Relaxed structures from a DFT study of B on In's site in ZnInGaO4 (R3m); ordered model, neutral, B relaxed off the site, like an interstitial beside a vacancy

They can include metastable forms, forms that only their symmetry keeps from distorting, and reference structures, such as a clean host or a free molecule. Many lattices were held, and may come from another functional.

A supercell with the defect (1 B, 9 Ga, 8 In, 36 O and 9 Zn atoms), relaxed in r2SCAN:
63
Lattice="-4.9757 -8.6182 0 -9.9514 0 0 3.3171 -3.8303 -8.603" pbc="T T T"
Zn -8.288 -12.437 -8.589
Zn -9.94 -9.576 -8.589
Zn -1.671 -6.709 -8.554
Zn -6.629 -3.827 -8.584
Zn -3.324 -9.559 -8.534
Zn -4.965 -6.716 -8.535
O -4.989 -10.514 -8.074
O -1.672 -10.515 -8.057
O -6.624 -7.681 -8.074
O -0.014 -7.645 -8.076
O -4.967 -4.808 -8.057
O -1.653 -4.807 -8.076
O 1.647 -4.794 -8.058
O -8.26 -10.514 -8.049
O -3.309 -7.655 -7.984
Ga -8.29 -10.533 -6.07
Ga -4.981 -10.534 -6.067
O -9.921 -9.576 -6.148
O -3.357 -9.584 -6.122
Ga -9.948 -7.664 -6.075
Ga -6.636 -7.667 -6.067
O -8.276 -6.745 -6.144
O -5.002 -6.736 -6.121
O -1.655 -6.702 -6.095
Ga -8.293 -4.789 -6.072
Ga -1.659 -4.785 -6.075
O -6.631 -3.83 -6.146
O -3.3 -3.806 -6.147
O -0.027 -3.797 -6.144
Ga -11.612 -10.538 -6.046
O -6.631 -9.575 -5.983
Ga -3.323 -7.665 -6.028
Ga -4.98 -4.789 -6.045
O -11.61 -10.35 -4.187
O -8.442 -4.875 -4.211
O -4.819 -4.879 -4.186
O -9.954 -7.665 -4.133
O -3.319 -7.662 -4.107
O -1.663 -4.789 -4.133
O -3.362 -1.942 -4.054
O -6.63 -7.611 -4.045
O 0.046 -1.937 -4.046
In -13.205 -9.6 -3.06
In -10.01 -9.592 -3.08
In -11.609 -6.703 -3.062
In -8.304 -6.641 -3.103
In -4.965 -6.637 -3.059
In -9.904 -3.872 -3.103
In -3.36 -3.874 -3.08
In -6.631 -9.574 -3.008
O -11.604 -8.613 -1.958
O -8.317 -8.599 -2
O -4.946 -8.602 -1.979
O -9.944 -5.741 -1.998
O -3.309 -5.744 -1.958
O -6.636 -5.251 -1.959
B -6.632 -3.829 -2.042
O -7.865 -3.123 -1.96
O -5.402 -3.12 -1.968
O -1.654 -2.904 -2
Zn -8.298 -8.609 -0.014
Zn -9.951 -5.744 -0.048
Zn -11.605 -2.881 -0.013

A supercell with the defect (1 B, 25 Ga, 24 In, 100 O and 25 Zn atoms), relaxed in r2SCAN:
175
Lattice="-8.2929 -4.7879 8.603 0 9.5758 8.603 -8.2929 4.7879 -8.603" pbc="T T T"
Zn -8.293 4.788 -8.585
O -8.293 4.788 -6.16
Ga -9.951 3.83 -6.078
Ga -6.634 3.83 -6.078
Ga -8.293 6.703 -6.078
O -10.087 3.752 -4.213
O -6.499 3.752 -4.213
O -8.293 6.859 -4.213
In -13.265 1.917 -3.052
In -3.321 1.917 -3.052
In -9.955 1.993 -3.11
In -6.631 1.993 -3.109
In -11.544 4.745 -3.11
In -5.042 4.745 -3.11
In -9.882 7.624 -3.11
In -6.704 7.624 -3.109
In -8.293 10.529 -3.052
O -11.595 2.881 -1.983
O -4.99 2.881 -1.983
O -8.293 3.369 -1.954
B -8.293 4.788 -2.037
O -9.521 5.497 -1.954
O -7.064 5.497 -1.954
O -8.293 8.601 -1.983
Zn -13.259 0.002 -0.004
Zn -9.946 0.017 -0.014
Zn -6.64 0.017 -0.014
Zn -3.326 0.002 -0.004
Zn -11.601 2.877 -0.023
Zn -4.984 2.877 -0.023
Zn -1.665 2.88 -0.004
Zn -13.25 5.741 -0.014
Zn -3.335 5.742 -0.014
Zn -11.597 8.604 -0.014
Zn -8.293 8.608 -0.023
Zn -4.988 8.605 -0.014
Zn -6.631 11.482 -0.004
Zn -8.293 2.892 0.058
Zn -9.934 5.735 0.058
Zn -6.651 5.735 0.057
O -13.245 1.928 0.527
O -3.34 1.928 0.527
O -8.293 10.507 0.527
O -9.937 1.939 0.564
O -6.649 1.939 0.564
O -11.581 4.788 0.564
O -5.004 4.788 0.564
O -9.937 7.636 0.564
O -6.648 7.635 0.564
O -8.293 4.788 0.654
Ga -11.605 -0.954 2.52
Ga -8.293 -0.952 2.535
Ga -4.98 -0.954 2.52
O -13.241 0.024 2.458
O -9.947 0.012 2.507
O -6.638 0.012 2.507
O -3.344 0.024 2.458
Ga -13.269 1.914 2.506
Ga -3.316 1.915 2.506
O -14.892 2.884 2.458
O -11.616 2.869 2.546
O -4.969 2.869 2.546
O -1.693 2.884 2.458
Ga -14.921 4.79 2.52
Ga -1.664 4.79 2.52
O -13.256 5.743 2.507
O -3.329 5.743 2.507
Ga -13.263 7.657 2.535
Ga -3.322 7.657 2.535
O -11.601 8.609 2.507
O -8.293 8.625 2.546
O -4.984 8.609 2.507
Ga -11.609 10.527 2.52
Ga -8.293 10.534 2.506
Ga -4.976 10.527 2.52
O -9.944 11.455 2.458
O -6.641 11.455 2.458
Ga -9.955 1.915 2.555
Ga -6.63 1.915 2.555
O -8.293 2.866 2.563
Ga -11.612 4.785 2.555
Ga -8.293 4.788 2.602
Ga -4.973 4.785 2.554
O -9.957 5.749 2.563
O -6.628 5.749 2.563
Ga -9.95 7.664 2.555
Ga -6.636 7.664 2.554
O -11.597 -0.963 4.47
O -8.293 -0.953 4.487
O -4.988 -0.962 4.47
O -13.328 1.881 4.512
O -9.969 1.911 4.513
O -6.616 1.911 4.513
O -3.258 1.881 4.511
O -14.925 4.801 4.47
O -11.622 4.774 4.513
O -8.293 4.788 4.532
O -4.964 4.774 4.512
O -1.661 4.801 4.47
O -13.264 7.658 4.487
O -9.945 7.677 4.513
O -6.64 7.677 4.512
O -3.321 7.658 4.487
O -11.62 10.525 4.47
O -4.965 10.525 4.47
O -8.293 10.602 4.511
In -8.293 -2.872 5.564
In -9.969 -0.007 5.567
In -6.617 -0.007 5.567
In -11.643 2.854 5.576
In -8.293 2.863 5.588
In -4.943 2.854 5.576
In -13.283 5.734 5.567
In -9.959 5.75 5.588
In -6.626 5.75 5.588
In -3.302 5.734 5.567
In -14.926 8.617 5.565
In -11.607 8.637 5.567
In -4.978 8.637 5.567
In -1.659 8.617 5.564
In -8.293 8.656 5.576
O -9.958 -1.915 6.62
O -6.627 -1.915 6.62
O -11.7 0.926 6.612
O -8.293 0.947 6.624
O -4.885 0.926 6.612
O -13.34 3.767 6.612
O -9.971 3.819 6.633
O -6.615 3.819 6.633
O -3.245 3.767 6.612
O -14.93 6.697 6.62
O -11.619 6.708 6.624
O -8.293 6.725 6.633
O -4.966 6.708 6.624
O -1.655 6.697 6.62
O -13.265 9.581 6.62
O -3.321 9.581 6.62
O -9.933 9.669 6.612
O -6.652 9.669 6.612
Zn -6.628 -1.908 8.599
Zn -8.293 0.961 8.601
Zn -9.957 3.827 8.608
Zn -6.628 3.827 8.608
Zn -11.606 6.701 8.601
Zn -8.292 6.71 8.608
Zn -4.979 6.701 8.601
Zn -1.661 6.694 8.599
O -9.964 0.02 9.143
O -6.622 0.02 9.143
O -13.257 5.724 9.143
O -3.328 5.724 9.143
O -11.586 8.619 9.143
O -4.999 8.619 9.143
O -8.293 -2.853 9.15
O -11.621 2.866 9.157
O -8.293 2.878 9.16
O -4.964 2.866 9.157
O -9.947 5.743 9.16
O -6.638 5.743 9.16
O -14.91 8.608 9.15
O -8.293 8.631 9.157
O -1.675 8.608 9.15
O -8.293 0.955 11.098
Ga -8.293 2.872 11.133
O -9.957 3.827 11.11
O -6.629 3.827 11.11
Ga -9.952 5.746 11.133
Ga -6.633 5.746 11.133
O -11.612 6.704 11.098
O -8.293 6.709 11.11
O -4.973 6.704 11.098
O -8.293 2.875 13.085
O -9.949 5.744 13.085
O -6.636 5.744 13.085
O -8.293 4.788 15.233

A supercell with the defect (1 B, 9 Ga, 8 In, 36 O and 9 Zn atoms), relaxed in HSE06:
63
Lattice="-4.9688 -8.6062 0 -9.9376 0 0 3.3125 -3.825 -8.6122" pbc="T T T"
Zn -8.277 -12.421 -8.605
Zn -9.927 -9.564 -8.605
Zn -1.669 -6.702 -8.564
Zn -6.619 -3.821 -8.596
Zn -3.318 -9.543 -8.542
Zn -4.954 -6.707 -8.542
O -8.25 -10.501 -8.052
O -4.982 -10.5 -8.077
O -1.668 -10.503 -8.05
O -6.615 -7.67 -8.077
O -0.012 -7.636 -8.077
O -1.651 -4.799 -8.077
O 1.645 -4.788 -8.053
O -3.304 -7.645 -7.979
O -4.961 -4.799 -8.05
Ga -8.278 -10.518 -6.075
Ga -4.976 -10.519 -6.073
O -9.902 -9.563 -6.142
O -3.358 -9.572 -6.118
Ga -9.933 -7.655 -6.079
Ga -6.627 -7.658 -6.073
O -8.263 -6.741 -6.139
O -4.998 -6.73 -6.118
O -1.651 -6.693 -6.097
Ga -8.281 -4.783 -6.07
Ga -1.657 -4.778 -6.079
O -6.623 -3.825 -6.132
O -3.293 -3.797 -6.142
O -0.03 -3.788 -6.139
Ga -11.596 -10.524 -6.043
O -6.622 -9.563 -5.984
Ga -3.319 -7.655 -6.029
Ga -4.974 -4.782 -6.043
O -11.594 -10.32 -4.193
O -8.445 -4.877 -4.217
O -4.798 -4.882 -4.193
O -9.944 -7.652 -4.136
O -3.312 -7.651 -4.112
O -1.661 -4.788 -4.136
O -6.621 -7.6 -4.039
O -3.359 -1.941 -4.049
O 0.047 -1.936 -4.039
In -13.187 -9.583 -3.073
In -9.996 -9.574 -3.094
In -11.594 -6.695 -3.067
In -8.299 -6.637 -3.116
In -4.953 -6.631 -3.073
In -9.897 -3.871 -3.117
In -3.351 -3.872 -3.094
In -6.622 -9.562 -3.01
O -11.589 -8.602 -1.972
O -8.306 -8.588 -2.013
O -4.938 -8.59 -1.99
O -9.931 -5.735 -2.012
O -3.305 -5.737 -1.972
O -6.624 -5.24 -1.96
B -6.622 -3.824 -2.039
O -7.85 -3.118 -1.961
O -5.395 -3.117 -1.97
O -1.652 -2.901 -2.013
Zn -9.937 -5.737 -0.056
Zn -8.287 -8.597 -0.018
Zn -1.651 -2.878 -0.018

A supercell with the defect (1 B, 9 Ga, 8 In, 36 O and 9 Zn atoms), relaxed in PBEsol:
63
Lattice="-4.9748 -8.6167 0 -9.9497 0 0 3.3166 -3.8296 -8.5971" pbc="T T T"
Zn -8.287 -12.435 -8.582
Zn -9.938 -9.575 -8.582
Zn -1.67 -6.709 -8.553
Zn -6.628 -3.826 -8.573
Zn -3.323 -9.556 -8.53
Zn -4.963 -6.715 -8.531
O -4.988 -10.512 -8.071
O -6.622 -7.679 -8.072
O -0.014 -7.644 -8.073
O -1.652 -4.806 -8.073
O 1.645 -4.794 -8.051
O -8.259 -10.513 -8.045
O -1.671 -10.512 -8.05
O -3.308 -7.653 -7.978
O -4.965 -4.807 -8.049
Ga -8.287 -10.531 -6.063
Ga -4.981 -10.532 -6.063
O -9.918 -9.575 -6.143
O -3.358 -9.583 -6.115
Ga -9.946 -7.664 -6.071
Ga -6.634 -7.667 -6.063
O -8.274 -6.746 -6.138
O -5.002 -6.736 -6.114
O -1.654 -6.702 -6.091
Ga -8.291 -4.789 -6.063
Ga -1.659 -4.785 -6.072
O -6.631 -3.83 -6.146
O -3.3 -3.805 -6.142
O -0.028 -3.795 -6.138
Ga -11.61 -10.536 -6.037
O -6.63 -9.574 -5.976
Ga -3.322 -7.664 -6.021
Ga -4.979 -4.789 -6.036
O -11.608 -10.359 -4.178
O -8.432 -4.87 -4.202
O -4.828 -4.874 -4.176
O -9.953 -7.664 -4.128
O -3.32 -7.662 -4.101
O -1.663 -4.79 -4.128
O -6.628 -7.613 -4.037
O -3.36 -1.941 -4.046
O 0.044 -1.936 -4.037
In -13.203 -9.599 -3.054
In -10.008 -9.59 -3.077
In -11.607 -6.703 -3.059
In -8.304 -6.643 -3.1
In -4.964 -6.637 -3.054
In -9.904 -3.873 -3.101
In -3.359 -3.874 -3.077
In -6.629 -9.573 -2.999
O -11.602 -8.612 -1.955
O -8.318 -8.598 -1.997
O -4.943 -8.6 -1.973
O -9.942 -5.742 -1.995
O -3.309 -5.744 -1.955
O -6.635 -5.253 -1.956
B -6.63 -3.829 -2.038
O -7.866 -3.121 -1.957
O -5.396 -3.118 -1.966
O -1.654 -2.906 -1.998
Zn -8.297 -8.608 -0.013
Zn -9.949 -5.743 -0.047
Zn -11.603 -2.88 -0.013
